Relaxed structures: Mg2FeTaO6

One point defect at a time was put into Mg2FeTaO6: O vacancy (site 1 of 2); Ta-on-Fe antisite; Ta vacancy. The perfect cell has 40 atoms. Its lattice was held, and the atoms relaxed.

Mg2FeTaO6 (R3), spin-polarized, not the ground state, relaxed in r2SCAN+rVV10:
{"group": "R3", "cell": {"a": 5.126, "c": 13.838}, "sites": [["Fe", "3a", 0, 0, 0.2859], ["Mg", "3a", 0, 0, 0], ["Mg", "3a", 0, 0, 0.5006], ["O", "9b", 0.0153, 0.3701, 0.0607], ["O", "9b", 0.0166, 0.7081, 0.8922], ["Ta", "3a", 0, 0, 0.791]]}

A neutral O vacancy (site 1 of 2) in Mg2FeTaO6 (R3), 40-atom cell, spin-polarized, not the ground state, relaxed in r2SCAN:
39
Lattice="5.1363 2.9655 -4.629 5.1363 -2.9655 4.629 0 -5.9309 -4.629" pbc="T T T"
O 5.866 -4.581 -6.114
O 3.358 -2.812 -6.099
O 6.099 -1.446 -6.075
Fe 5.069 -3.067 -5.275
Mg 2.572 -1.486 -4.634
Mg 7.727 -1.495 -4.53
O 6.996 -6.026 -3.781
O 1.876 -5.948 -3.78
O 9.391 -4.292 -3.764
O 6.687 -3.104 -3.811
O 1.597 -3.045 -3.801
O 4.431 -1.578 -3.766
O 6.844 0.162 -3.788
O 4.17 1.395 -3.798
Ta 7.685 -4.478 -2.892
Ta 5.134 -0.003 -2.926
Ta 2.328 -4.422 -2.702
Mg 5.193 -2.901 -2.259
Mg 10.176 -2.887 -2.336
Mg 2.575 1.459 -2.294
O 3.409 -5.707 -1.584
O 6.134 -4.503 -1.552
O 3.335 -3.11 -1.591
O 5.852 -7.543 -1.506
O 8.391 -3.102 -1.502
O 0.821 -1.302 -1.509
O 6.026 -1.289 -1.538
O 8.743 -0.051 -1.51
O 3.663 -0.032 -1.475
Fe 2.56 -1.472 -0.654
Fe 7.757 -1.476 -0.651
Fe 5.153 -5.932 -0.648
Mg 5.224 -0.133 -0.094
Mg 5.15 -8.882 -0.019
O 4.431 -4.502 0.848
O 6.851 -2.812 0.846
O 4.17 -1.577 0.821
Ta 5.164 -2.946 1.74
Mg 2.586 -1.479 2.284

A neutral O vacancy (site 1 of 2) in Mg2FeTaO6 (R3), 40-atom cell, spin-polarized, not the ground state, relaxed in PBEsol:
39
Lattice="5.1381 2.9665 -4.6246 5.1381 -2.9665 4.6246 0 -5.933 -4.6246" pbc="T T T"
O 5.857 -4.573 -6.106
O 3.368 -2.809 -6.09
O 6.098 -1.474 -6.069
Fe 5.068 -3.064 -5.284
Mg 2.571 -1.483 -4.622
Mg 7.73 -1.498 -4.515
O 1.889 -5.952 -3.783
O 7.003 -6.029 -3.774
O 9.393 -4.286 -3.764
O 1.594 -3.051 -3.797
O 6.681 -3.112 -3.812
O 4.437 -1.581 -3.768
O 6.845 0.173 -3.792
O 4.17 1.39 -3.792
Ta 7.688 -4.476 -2.889
Ta 5.138 -0.01 -2.924
Ta 2.332 -4.427 -2.703
Mg 5.19 -2.905 -2.254
Mg 10.181 -2.891 -2.328
Mg 2.578 1.46 -2.295
O 3.432 -5.696 -1.589
O 3.32 -3.096 -1.579
O 5.848 -7.537 -1.502
O 6.135 -4.514 -1.544
O 8.384 -3.101 -1.501
O 0.837 -1.298 -1.504
O 6.032 -1.28 -1.541
O 8.752 -0.058 -1.51
O 3.657 -0.046 -1.471
Fe 5.16 -5.938 -0.655
Fe 2.562 -1.475 -0.666
Fe 7.76 -1.477 -0.654
Mg 5.223 -0.126 -0.081
Mg 5.149 -8.886 -0.009
O 4.44 -4.505 0.847
O 6.85 -2.81 0.848
O 4.165 -1.581 0.817
Ta 5.162 -2.945 1.737
Mg 2.589 -1.478 2.286

A neutral O vacancy (site 1 of 2) in Mg2FeTaO6 (R3), 40-atom cell, spin-polarized, not the ground state, relaxed in r2SCAN+rVV10:
39
Lattice="5.1255 2.9592 -4.6126 5.1255 -2.9592 4.6126 0 -5.9184 -4.6126" pbc="T T T"
O 5.855 -4.568 -6.091
O 3.351 -2.807 -6.077
O 6.09 -1.447 -6.054
Fe 5.058 -3.058 -5.249
Mg 2.566 -1.481 -4.616
Mg 7.71 -1.491 -4.517
O 6.978 -6.015 -3.768
O 1.872 -5.94 -3.772
O 9.377 -4.284 -3.753
O 6.672 -3.094 -3.799
O 1.592 -3.035 -3.789
O 4.421 -1.578 -3.758
O 6.832 0.161 -3.776
O 4.158 1.396 -3.786
Ta 7.671 -4.468 -2.882
Ta 5.122 -0.003 -2.916
Ta 2.33 -4.415 -2.701
Mg 5.181 -2.896 -2.25
Mg 10.159 -2.885 -2.325
Mg 2.569 1.457 -2.286
O 3.404 -5.699 -1.579
O 3.331 -3.105 -1.582
O 5.842 -7.527 -1.499
O 6.124 -4.491 -1.541
O 8.376 -3.093 -1.496
O 0.818 -1.301 -1.503
O 6.009 -1.286 -1.529
O 3.653 -0.029 -1.47
O 8.723 -0.05 -1.503
Fe 2.554 -1.473 -0.652
Fe 5.142 -5.92 -0.644
Fe 7.738 -1.472 -0.647
Mg 5.205 -0.123 -0.087
Mg 5.139 -8.865 -0.017
O 4.42 -4.496 0.842
O 6.84 -2.805 0.841
O 4.158 -1.572 0.816
Ta 5.152 -2.94 1.732
Mg 2.579 -1.477 2.277

A neutral Ta-on-Fe antisite in Mg2FeTaO6 (R3), 40-atom cell, spin-polarized, not the ground state, relaxed in r2SCAN:
{"group": "R3", "cell": {"a": 10.273, "c": 13.887}, "sites": [["Fe", "9b", 0.0059, 0.5028, 0.7124], ["Mg", "3a", 0, 0, 0.4843], ["Mg", "3a", 0, 0, 0.9994], ["Mg", "9b", 0.0134, 0.5047, 0.9991], ["Mg", "9b", 0.1669, 0.831, 0.8371], ["O", "9b", 0.0011, 0.6454, 0.1083], ["O", "9b", 0.0026, 0.1508, 0.1076], ["O", "9b", 0.0031, 0.3213, 0.9361], ["O", "9b", 0.0032, 0.8507, 0.6089], ["O", "9b", 0.0038, 0.8235, 0.936], ["O", "9b", 0.0185, 0.1914, 0.442], ["O", "9b", 0.1706, 0.0134, 0.7729], ["O", "9b", 0.1742, 0.1532, 0.2724], ["Ta", "3a", 0, 0, 0.2048], ["Ta", "3a", 0, 0, 0.7115], ["Ta", "9b", 0.007, 0.5076, 0.2091]]}

A neutral Ta-on-Fe antisite in Mg2FeTaO6 (R3), 40-atom cell, spin-polarized, not the ground state, relaxed in PBEsol:
40
Lattice="5.1381 2.9665 -4.6246 5.1381 -2.9665 4.6246 0 -5.933 -4.6246" pbc="T T T"
Mg 5.132 -2.964 -9.236
O 5.86 -4.485 -6.11
O 3.451 -2.833 -6.11
O 6.086 -1.572 -6.11
Ta 5.132 -2.964 -5.244
O 4.331 -4.289 -3.832
O 6.681 -2.995 -3.832
O 4.385 -1.607 -3.832
O 1.837 -5.968 -3.746
O 6.994 -5.961 -3.75
O 9.381 -4.315 -3.746
O 1.606 -3.077 -3.75
O 6.797 0.147 -3.75
O 4.178 1.392 -3.746
Ta 2.637 -4.451 -2.902
Ta 7.668 -4.381 -2.902
Ta 5.092 -0.059 -2.902
Mg 5.132 -2.964 -2.084
O 5.865 -7.544 -1.498
O 3.333 -5.726 -1.504
O 6.205 -4.521 -1.513
O 3.248 -3.114 -1.513
O 8.424 -3.141 -1.504
O 0.799 -1.308 -1.498
O 5.945 -1.257 -1.513
O 3.64 -0.025 -1.504
O 8.733 -0.039 -1.498
Fe 5.137 -5.983 -0.638
Fe 2.515 -1.458 -0.638
Fe 7.745 -1.451 -0.638
Mg 2.658 -4.367 0.015
Mg 7.585 -4.405 0.015
Mg 5.154 -0.119 0.015
O 4.464 -4.516 0.836
O 6.81 -2.766 0.836
O 4.123 -1.609 0.836
Ta 5.132 -2.964 1.776
Mg 5.122 -5.907 2.263
Mg 2.589 -1.483 2.263
Mg 7.687 -1.501 2.263

A neutral Ta-on-Fe antisite in Mg2FeTaO6 (R3), 40-atom cell, spin-polarized, not the ground state, relaxed in r2SCAN+rVV10:
{"group": "R3", "cell": {"a": 10.251, "c": 13.838}, "sites": [["Fe", "9b", 0.0058, 0.5026, 0.7133], ["Mg", "3a", 0, 0, 0.0004], ["Mg", "3a", 0, 0, 0.4857], ["Mg", "9b", 0.0133, 0.5046, 0.0001], ["Mg", "9b", 0.167, 0.8311, 0.838], ["O", "9b", 0.0006, 0.6453, 0.1091], ["O", "9b", 0.0024, 0.8504, 0.6098], ["O", "9b", 0.0025, 0.1508, 0.1086], ["O", "9b", 0.0033, 0.3215, 0.9373], ["O", "9b", 0.0041, 0.8239, 0.9372], ["O", "9b", 0.0183, 0.1911, 0.4431], ["O", "9b", 0.171, 0.0133, 0.774], ["O", "9b", 0.1746, 0.1535, 0.2736], ["Ta", "3a", 0, 0, 0.206], ["Ta", "3a", 0, 0, 0.7126], ["Ta", "9b", 0.0069, 0.5076, 0.2102]]}

A neutral Ta vacancy in Mg2FeTaO6 (R3), 40-atom cell, spin-polarized, not the ground state, relaxed in r2SCAN:
{"group": "R3", "cell": {"a": 10.273, "c": 13.887}, "sites": [["Fe", "3a", 0, 0, 0.7117], ["Fe", "9b", 0.1645, 0.8224, 0.0398], ["Mg", "3a", 0, 0, 0.0226], ["Mg", "3a", 0, 0, 0.4954], ["Mg", "9b", 0.0013, 0.4999, 0.9959], ["Mg", "9b", 0.1829, 0.3701, 0.833], ["O", "9b", 0.002, 0.1855, 0.4386], ["O", "9b", 0.0094, 0.3552, 0.6055], ["O", "9b", 0.0096, 0.6872, 0.442], ["O", "9b", 0.0173, 0.8549, 0.6024], ["O", "9b", 0.0371, 0.1835, 0.1002], ["O", "9b", 0.1555, 0.667, 0.6128], ["O", "9b", 0.1646, 0.6977, 0.9533], ["O", "9b", 0.1745, 0.4869, 0.4399], ["Ta", "9b", 0.1691, 0.3428, 0.5422]]}

A neutral Ta vacancy in Mg2FeTaO6 (R3), 40-atom cell, spin-polarized, not the ground state, relaxed in PBEsol:
{"group": "R3", "cell": {"a": 10.276, "c": 13.874}, "sites": [["Fe", "3a", 0, 0, 0.7124], ["Fe", "9b", 0.1644, 0.8228, 0.0395], ["Mg", "3a", 0, 0, 0.0218], ["Mg", "3a", 0, 0, 0.4946], ["Mg", "9b", 0.0012, 0.4996, 0.9951], ["Mg", "9b", 0.1829, 0.369, 0.8329], ["O", "9b", 0.0006, 0.8205, 0.9466], ["O", "9b", 0.0015, 0.187, 0.4394], ["O", "9b", 0.0089, 0.688, 0.4422], ["O", "9b", 0.0109, 0.3566, 0.6061], ["O", "9b", 0.0173, 0.8552, 0.6023], ["O", "9b", 0.037, 0.1834, 0.1002], ["O", "9b", 0.1661, 0.6981, 0.9535], ["O", "9b", 0.1758, 0.488, 0.4398], ["Ta", "9b", 0.1691, 0.3421, 0.5416]]}

A neutral Ta vacancy in Mg2FeTaO6 (R3), 40-atom cell, spin-polarized, not the ground state, relaxed in r2SCAN+rVV10:
{"group": "R3", "cell": {"a": 10.251, "c": 13.838}, "sites": [["Fe", "3a", 0, 0, 0.7115], ["Fe", "9b", 0.1646, 0.8227, 0.0394], ["Mg", "3a", 0, 0, 0.0229], ["Mg", "3a", 0, 0, 0.4951], ["Mg", "9b", 0.0017, 0.5001, 0.9956], ["Mg", "9b", 0.1827, 0.3695, 0.8325], ["O", "9b", 0.0006, 0.8221, 0.9462], ["O", "9b", 0.0022, 0.1857, 0.439], ["O", "9b", 0.0097, 0.3556, 0.6062], ["O", "9b", 0.01, 0.6874, 0.4417], ["O", "9b", 0.0167, 0.8546, 0.6026], ["O", "9b", 0.0375, 0.1835, 0.1008], ["O", "9b", 0.1655, 0.6977, 0.9529], ["O", "9b", 0.1736, 0.4871, 0.44], ["Ta", "9b", 0.1691, 0.3427, 0.542]]}
